Er3Ni7B2 (P63/mmc)

The starting structure is Materials Project mp-17168.

VASP relaxed the atoms and the lattice in PBE, with PBE PAW potentials (B, Ni_pv, Er_3), a 520 eV cutoff, Gaussian smearing of 0.1 eV and 6×6×2 k-points along the computed cell's own vectors. The spins are collinear and spin–orbit coupling is left out, so no moment has an orbital part. An atom's moment is the part within a sphere round it, so the atoms' moments needn't add up to the cell's.

Computing times, on virtual CPUs of a shared server
Method | k-points | Work | Runs | Total CPU time
PBE (VASP) | 6×6×2 | 1 cell of 24 atoms, relaxed | 4 | 4.6 h
A total includes any relaxation, mostly from another method's geometry, and further runs for band edges, spin states, other properties or references, whose cells and meshes can differ.

The 4f electrons of Er are frozen in the core, as in Er³⁺, so no computed moment includes theirs. By Hund's rules the free ion has 9 μB, from spin and orbit together, and a crystal's field can lower that. The PBE formation energy is against the pure elements, each relaxed by the same method, and has no fitted corrections. In a test on known compounds, such values lay typically 0.05 eV per atom from measured enthalpies, and over 0.18 in one case of ten. It doesn't show whether the crystal is stable against other compounds.

The crystal is hexagonal, P63/mmc (No. 194), with a = 5.038 Å, c = 14.241 Å. These and the sites are of the conventional cell, and the computed one has 24 atoms.

Element | Site | Position | Spin moment in PBE, without the 4f electrons of Er (μB)
B | 2d | 2/3, 1/3, 1/4 | 0.00
B | 2b | 0, 0, 1/4 | 0.00
Ni | 12k | 0.3314, 0.1657, 0.1485 | 0.00
Ni | 2a | 0, 0, 0 | 0.00
Er | 4f | 1/3, 2/3, 0.0325 | 0.00
Er | 2c | 1/3, 2/3, 1/4 | 0.00

Property | Method and value
Net spin moment of the 24-atom cell, without the 4f electrons of Er | PBE gives 0.00 μB
Formation energy | PBE gives −0.536 eV/atom
Volume | PBE gives 13.04 Å³ per atom

In PBE the state given has no atom with a moment of 0.1 μB or more, and no gap or one of under 0.1 eV. Its spins started with sizes of 1.5 μB on Ni. The crystal was first relaxed from a start with parallel spins, and two other patterns of signs were then tried at that geometry. Both ended with much the same moments as the first. An order that wasn't tried may lie lower. The relaxation kept the symmetry of the atoms and their starting spins. Any distortions of under 0.02 Å were then averaged out.

The measured lattice constant a is 5.043 Å (Felner, 1983), while PBE gives 5.038 Å. The measured lattice constant c is 14.29 Å (Felner, 1983), while PBE gives 14.241 Å.